Relaxed structures: SiC

Films of SiC with (110) faces were cut to different thicknesses. Hydrogen caps every broken bond. The in-plane lattice was held at the bulk's, and all atoms relaxed.

The (110) surface of SiC (F-43m), 9.2 Å film, hydrogen-capped, relaxed in PBE (VASP):
16
Lattice="4.3794 0 0 0 3.0967 0 0 0 23.0883" pbc="T T F"
H 4.103 0 6.438
H 1.586 1.548 6.799
Si 3.269 0 7.688
C 2.212 1.548 7.709
C 4.377 0 9.219
Si 1.087 1.548 9.226
Si 3.28 0 10.769
C 2.185 1.548 10.772
C 4.375 0 12.316
Si 1.09 1.548 12.319
Si 3.277 0 13.863
C 2.187 1.548 13.869
C 0.023 0 15.379
Si 1.08 1.548 15.4
H 3.776 0 16.289
H 1.913 1.548 16.65

The (110) surface of SiC (F-43m), 12.3 Å film, hydrogen-capped, relaxed in PBE (VASP):
20
Lattice="4.3794 0 0 0 3.0967 0 0 0 26.1635" pbc="T T F"
H 4.104 0 6.427
H 1.587 1.548 6.787
Si 3.27 0 7.678
C 2.213 1.548 7.697
C 4.378 0 9.208
Si 1.088 1.548 9.214
Si 3.28 0 10.758
C 2.186 1.548 10.76
C 4.376 0 12.306
Si 1.092 1.548 12.308
Si 3.282 0 13.855
C 2.187 1.548 13.857
C 4.376 0 15.403
Si 1.091 1.548 15.405
Si 3.277 0 16.949
C 2.188 1.548 16.955
C 0.023 0 18.466
Si 1.08 1.548 18.486
H 3.777 0 19.376
H 1.915 1.548 19.736

The (110) surface of SiC (F-43m), 15.4 Å film, hydrogen-capped, relaxed in PBE (VASP):
24
Lattice="4.3794 0 0 0 3.0967 0 0 0 29.2386" pbc="T T F"
H 4.105 0 6.417
H 1.588 1.548 6.776
Si 3.27 0 7.667
C 2.213 1.548 7.686
C 4.378 0 9.197
Si 1.088 1.548 9.203
Si 3.281 0 10.747
C 2.186 1.548 10.749
C 4.377 0 12.295
Si 1.093 1.548 12.297
Si 3.282 0 13.845
C 2.187 1.548 13.846
C 4.377 0 15.393
Si 1.092 1.548 15.394
Si 3.282 0 16.941
C 2.187 1.548 16.943
C 4.376 0 18.49
Si 1.091 1.548 18.491
Si 3.278 0 20.036
C 2.188 1.548 20.041
C 0.024 0 21.552
Si 1.081 1.548 21.572
H 3.778 0 22.462
H 1.915 1.548 22.822
